Relaxed structures: Ti4Si3Ge

In Ti4Si3Ge at 10 GPa, every Ti atom was replaced by Hf or Ta. Each began in the structure of Ti4Si3Ge, and the atoms and the lattice relaxed at 10 GPa within its symmetry.

Hf4Si3Ge (P2/m), at 10 GPa, relaxed in PBEsol (VASP):
{"group": "P2/m", "cell": {"a": 4.499, "b": 3.799, "c": 7.555, "beta": 92.56}, "sites": [["Ge", "1d", 0.5, 0, 0], ["Hf", "2m", 0.0005, 0, 0.7478], ["Hf", "2n", 0.4994, 0.5, 0.255], ["Si", "1b", 0, 0.5, 0], ["Si", "1f", 0, 0.5, 0.5], ["Si", "1g", 0.5, 0, 0.5]]}

Ta4Si3Ge (Pmmm), at 10 GPa, relaxed in PBEsol (VASP):
{"group": "Pmmm", "cell": {"a": 3.504, "b": 4.565, "c": 7.461}, "sites": [["Ge", "1c", 0, 0, 0.5], ["Si", "1a", 0, 0, 0], ["Si", "1f", 0.5, 0.5, 0], ["Si", "1h", 0.5, 0.5, 0.5], ["Ta", "2r", 0, 0.5, 0.2496], ["Ta", "2s", 0.5, 0, 0.2428]]}
